Relaxed structures: Sc3RuAl2

One point defect at a time was put into Sc3RuAl2: Sc-on-Al antisite; Sc-on-Ru antisite. The perfect cell has 24 atoms. Its lattice was held, and the atoms relaxed.

Sc3RuAl2 (P4/mmm), relaxed in r2SCAN+SOC:
{"group": "P4/mmm", "cell": {"a": 3.309, "c": 10.016}, "sites": [["Al", "2h", 0.5, 0.5, 0.1765], ["Ru", "1d", 0.5, 0.5, 0.5], ["Sc", "1a", 0, 0, 0], ["Sc", "2g", 0, 0, 0.3508]]}

A neutral Sc-on-Al antisite in Sc3RuAl2 (P4/mmm), 24-atom cell, relaxed in r2SCAN (doubtful: the result may have an error that comes from the set-up or the analysis):
{"group": "I4mm", "cell": {"a": 6.617, "c": 20.037}, "sites": [["Al", "2a", 0, 0, 0.1644], ["Al", "2a", 0, 0, 0.6607], ["Al", "2a", 0, 0, 0.8352], ["Al", "4b", 0, 0.5, 0.1608], ["Al", "4b", 0, 0.5, 0.3369], ["Ru", "2a", 0, 0, 0.0022], ["Ru", "2a", 0, 0, 0.4944], ["Ru", "4b", 0, 0.5, 0.0015], ["Sc", "2a", 0, 0, 0.3436], ["Sc", "8c", 0.2426, 0.2426, 0.9269], ["Sc", "8c", 0.2478, 0.2478, 0.7479], ["Sc", "8c", 0.2499, 0.2499, 0.0755]]}

A neutral Sc-on-Al antisite in Sc3RuAl2 (P4/mmm), 24-atom cell, relaxed in PBEsol (doubtful: the result may have an error that comes from the set-up or the analysis):
{"group": "I4mm", "cell": {"a": 6.555, "c": 19.938}, "sites": [["Al", "2a", 0, 0, 0.1638], ["Al", "2a", 0, 0, 0.6615], ["Al", "2a", 0, 0, 0.8347], ["Al", "4b", 0, 0.5, 0.1609], ["Al", "4b", 0, 0.5, 0.3368], ["Ru", "2a", 0, 0, 0.0023], ["Ru", "2a", 0, 0, 0.4941], ["Ru", "4b", 0, 0.5, 0.0016], ["Sc", "2a", 0, 0, 0.3441], ["Sc", "8c", 0.2425, 0.2425, 0.9268], ["Sc", "8c", 0.2489, 0.2489, 0.748], ["Sc", "8c", 0.2497, 0.2497, 0.5753]]}

A neutral Sc-on-Al antisite in Sc3RuAl2 (P4/mmm), 24-atom cell, relaxed in r2SCAN+SOC (doubtful: the result may have an error that comes from the set-up or the analysis):
{"group": "I4mm", "cell": {"a": 6.619, "c": 20.032}, "sites": [["Al", "2a", 0, 0, 0.1644], ["Al", "2a", 0, 0, 0.6608], ["Al", "2a", 0, 0, 0.8351], ["Al", "4b", 0, 0.5, 0.1608], ["Al", "4b", 0, 0.5, 0.3369], ["Ru", "2a", 0, 0, 0.0022], ["Ru", "2a", 0, 0, 0.4944], ["Ru", "4b", 0, 0.5, 0.0015], ["Sc", "2a", 0, 0, 0.3436], ["Sc", "8c", 0.2426, 0.2426, 0.9269], ["Sc", "8c", 0.2478, 0.2478, 0.7479], ["Sc", "8c", 0.2499, 0.2499, 0.0755]]}

A neutral Sc-on-Ru antisite in Sc3RuAl2 (P4/mmm), 24-atom cell, relaxed in r2SCAN:
{"group": "I4/mmm", "cell": {"a": 6.617, "c": 20.037}, "sites": [["Al", "4e", 0, 0, 0.1686], ["Al", "4e", 0, 0, 0.34], ["Al", "8g", 0, 0.5, 0.1637], ["Ru", "2a", 0, 0, 0], ["Ru", "4c", 0, 0.5, 0], ["Sc", "2b", 0, 0, 0.5], ["Sc", "8f", 0.25, 0.25, 0.25], ["Sc", "16m", 0.2393, 0.2393, 0.0782]]}

A neutral Sc-on-Ru antisite in Sc3RuAl2 (P4/mmm), 24-atom cell, relaxed in PBEsol:
{"group": "I4/mmm", "cell": {"a": 6.555, "c": 19.938}, "sites": [["Al", "4e", 0, 0, 0.1686], ["Al", "4e", 0, 0, 0.34], ["Al", "8g", 0, 0.5, 0.1637], ["Ru", "2a", 0, 0, 0], ["Ru", "4c", 0, 0.5, 0], ["Sc", "2b", 0, 0, 0.5], ["Sc", "8f", 0.25, 0.25, 0.25], ["Sc", "16m", 0.2395, 0.2395, 0.0779]]}

A neutral Sc-on-Ru antisite in Sc3RuAl2 (P4/mmm), 24-atom cell, relaxed in r2SCAN+SOC:
{"group": "I4/mmm", "cell": {"a": 6.619, "c": 20.032}, "sites": [["Al", "4e", 0, 0, 0.1686], ["Al", "4e", 0, 0, 0.3399], ["Al", "8g", 0, 0.5, 0.1637], ["Ru", "2a", 0, 0, 0], ["Ru", "4c", 0, 0.5, 0], ["Sc", "2b", 0, 0, 0.5], ["Sc", "8f", 0.25, 0.25, 0.25], ["Sc", "16m", 0.2393, 0.2393, 0.0782]]}
